Relaxed structures: WMoSe4

In WMoSe4, one W atom in 6 was replaced by Sc, Nb or Sb. All runs used one cell of 36 atoms, in which the atoms and the lattice relaxed.

Sc substituting for W in WMoSe4 (P-3m1), 1 in 6, spin-polarized, relaxed in PBE+D3(BJ) (GPAW):
{"group": "P31m", "cell": {"a": 5.739, "c": 25.285}, "sites": [["Mo", "1a", 0, 0, 0.8754], ["Mo", "2b", "1/3", "2/3", 0.8754], ["Mo", "3c", 0, 0.6666, 0.1252], ["Sc", "1a", 0, 0, 0.3745], ["Se", "1a", 0, 0, 0.0596], ["Se", "1a", 0, 0, 0.1909], ["Se", "1a", 0, 0, 0.5588], ["Se", "1a", 0, 0, 0.691], ["Se", "2b", "1/3", "2/3", 0.0596], ["Se", "2b", "1/3", "2/3", 0.1908], ["Se", "2b", "1/3", "2/3", 0.5589], ["Se", "2b", "1/3", "2/3", 0.691], ["Se", "3c", 0, 0.6521, 0.4413], ["Se", "3c", 0, 0.6522, 0.3076], ["Se", "3c", 0, 0.6667, 0.9411], ["Se", "3c", 0, 0.6667, 0.8098], ["W", "2b", "1/3", "2/3", 0.3744], ["W", "3c", 0, 0.6666, 0.6249]]}

Nb substituting for W in WMoSe4 (P-3m1), 1 in 6, spin-polarized, relaxed in PBE+D3(BJ) (GPAW):
{"group": "P31m", "cell": {"a": 5.702, "c": 25.334}, "sites": [["Mo", "1a", 0, 0, 0.8752], ["Mo", "2b", "1/3", "2/3", 0.8752], ["Mo", "3c", 0, 0.6667, 0.1258], ["Nb", "1a", 0, 0, 0.3746], ["Se", "1a", 0, 0, 0.0599], ["Se", "1a", 0, 0, 0.1915], ["Se", "1a", 0, 0, 0.5582], ["Se", "1a", 0, 0, 0.6908], ["Se", "2b", "1/3", "2/3", 0.0599], ["Se", "2b", "1/3", "2/3", 0.1915], ["Se", "2b", "1/3", "2/3", 0.5582], ["Se", "2b", "1/3", "2/3", 0.6908], ["Se", "3c", 0, 0.6616, 0.4412], ["Se", "3c", 0, 0.6617, 0.308], ["Se", "3c", 0, 0.6667, 0.9411], ["Se", "3c", 0, 0.6667, 0.8094], ["W", "2b", "1/3", "2/3", 0.3745], ["W", "3c", 0, 0.6667, 0.6245]]}

Sb substituting for W in WMoSe4 (P-3m1), 1 in 6, spin-polarized, relaxed in PBE+D3(BJ) (GPAW):
{"group": "P31m", "cell": {"a": 5.761, "c": 25.358}, "sites": [["Mo", "1a", 0, 0, 0.8754], ["Mo", "2b", "1/3", "2/3", 0.8754], ["Mo", "3c", 0, 0.6669, 0.1247], ["Sb", "1a", 0, 0, 0.3745], ["Se", "1a", 0, 0, 0.0593], ["Se", "1a", 0, 0, 0.1903], ["Se", "1a", 0, 0, 0.5594], ["Se", "1a", 0, 0, 0.6912], ["Se", "2b", "1/3", "2/3", 0.0593], ["Se", "2b", "1/3", "2/3", 0.1898], ["Se", "2b", "1/3", "2/3", 0.5598], ["Se", "2b", "1/3", "2/3", 0.6912], ["Se", "3c", 0, 0.6363, 0.306], ["Se", "3c", 0, 0.6363, 0.4429], ["Se", "3c", 0, 0.6667, 0.9408], ["Se", "3c", 0, 0.6667, 0.8101], ["W", "2b", "1/3", "2/3", 0.3744], ["W", "3c", 0, 0.6669, 0.6254]]}
